Relaxed structures: Sn2S2SeTe

The amount of As in Sn2S2SeTe was varied, by putting it in place of one S atom (site 1 of 2) in cells of 24 and 12 atoms. In each cell the atoms and the lattice relaxed.

As substituting for S (site 1 of 2) in Sn2S2SeTe (P3m1), 12.5% As, relaxed in PBE+D3(BJ) (VASP):
{"group": "P3m1", "cell": {"a": 7.619, "c": 11.899}, "sites": [["As", "1a", 0, 0, 0.7234], ["S", "1b", "1/3", "2/3", 0.5217], ["S", "3d", 0.3277, 0.1638, 0.5208], ["S", "3d", 0.5027, 0.0055, 0.7419], ["Se", "1b", "1/3", "2/3", 0.9901], ["Se", "3d", 0.3352, 0.1676, 0.0014], ["Sn", "1a", 0, 0, 0.3947], ["Sn", "1c", "2/3", "1/3", 0.8645], ["Sn", "3d", 0.0002, 0.5001, 0.4009], ["Sn", "3d", 0.1648, 0.3296, 0.857], ["Te", "1c", "2/3", "1/3", 0.234], ["Te", "3d", 0.1691, 0.3381, 0.2352]]}

As substituting for S (site 1 of 2) in Sn2S2SeTe (P3m1), 25% As, relaxed in PBE+D3(BJ) (VASP) (doubtful):
12
Lattice="1.9014 -3.2933 0 -3.8027 0 0 0 0 -23.9439" pbc="T T T"
Se -1.901 -1.098 -23.88
Sn 0 0 -22.259
S 0 -2.196 -20.824
S -1.901 -1.098 -18.121
Sn 0 -2.196 -16.679
Te 0 0 -14.709
Se -1.901 -1.098 -12.034
Sn 0 0 -10.321
As 0 -2.196 -8.661
S -1.901 -1.098 -6.369
Sn 0 -2.196 -4.853
Te 0 0 -2.912
